Relaxed structures: Mo2GaC

In Mo2GaC, one C atom in 8 was replaced by F or Cl. All runs used one cell of 32 atoms, in which the atoms and the lattice relaxed.

F substituting for C in Mo2GaC (P63/mmc), 1 in 8, relaxed in r2SCAN:
{"group": "P-3m1", "cell": {"a": 6.102, "c": 13.315}, "sites": [["C", "1b", 0, 0, 0.5], ["C", "3e", 0, 0.5, 0], ["C", "3f", 0, 0.5, 0.5], ["F", "1a", 0, 0, 0], ["Ga", "2d", "1/3", "2/3", 0.7364], ["Ga", "6i", 0.1693, 0.3385, 0.2522], ["Mo", "2d", "1/3", "2/3", 0.0874], ["Mo", "2d", "1/3", "2/3", 0.4136], ["Mo", "6i", 0.1657, 0.3315, 0.5882], ["Mo", "6i", 0.1908, 0.3817, 0.8972]]}

F substituting for C in Mo2GaC (P63/mmc), 1 in 8, relaxed in PBEsol:
{"group": "P-3m1", "cell": {"a": 6.055, "c": 13.261}, "sites": [["C", "1b", 0, 0, 0.5], ["C", "3e", 0, 0.5, 0], ["C", "3f", 0, 0.5, 0.5], ["F", "1a", 0, 0, 0], ["Ga", "2d", "1/3", "2/3", 0.7388], ["Ga", "6i", 0.1687, 0.3374, 0.2519], ["Mo", "2d", "1/3", "2/3", 0.0876], ["Mo", "2d", "1/3", "2/3", 0.4132], ["Mo", "6i", 0.166, 0.332, 0.5883], ["Mo", "6i", 0.188, 0.3759, 0.899]]}

Cl substituting for C in Mo2GaC (P63/mmc), 1 in 8, relaxed in r2SCAN:
{"group": "P-3m1", "cell": {"a": 6.172, "c": 13.254}, "sites": [["C", "1b", 0, 0, 0.5], ["C", "3e", 0, 0.5, 0], ["C", "3f", 0, 0.5, 0.5], ["Cl", "1a", 0, 0, 0], ["Ga", "2d", "1/3", "2/3", 0.7329], ["Ga", "6i", 0.1716, 0.3433, 0.2535], ["Mo", "2d", "1/3", "2/3", 0.0857], ["Mo", "2d", "1/3", "2/3", 0.4152], ["Mo", "6i", 0.1653, 0.3306, 0.5872], ["Mo", "6i", 0.1936, 0.3873, 0.8935]]}

Cl substituting for C in Mo2GaC (P63/mmc), 1 in 8, relaxed in PBEsol:
{"group": "P-3m1", "cell": {"a": 6.108, "c": 13.23}, "sites": [["C", "1b", 0, 0, 0.5], ["C", "3e", 0, 0.5, 0], ["C", "3f", 0, 0.5, 0.5], ["Cl", "1a", 0, 0, 0], ["Ga", "2d", "1/3", "2/3", 0.7361], ["Ga", "6i", 0.1705, 0.341, 0.2535], ["Mo", "2d", "1/3", "2/3", 0.0866], ["Mo", "2d", "1/3", "2/3", 0.4146], ["Mo", "6i", 0.1658, 0.3316, 0.5874], ["Mo", "6i", 0.1899, 0.3798, 0.8963]]}
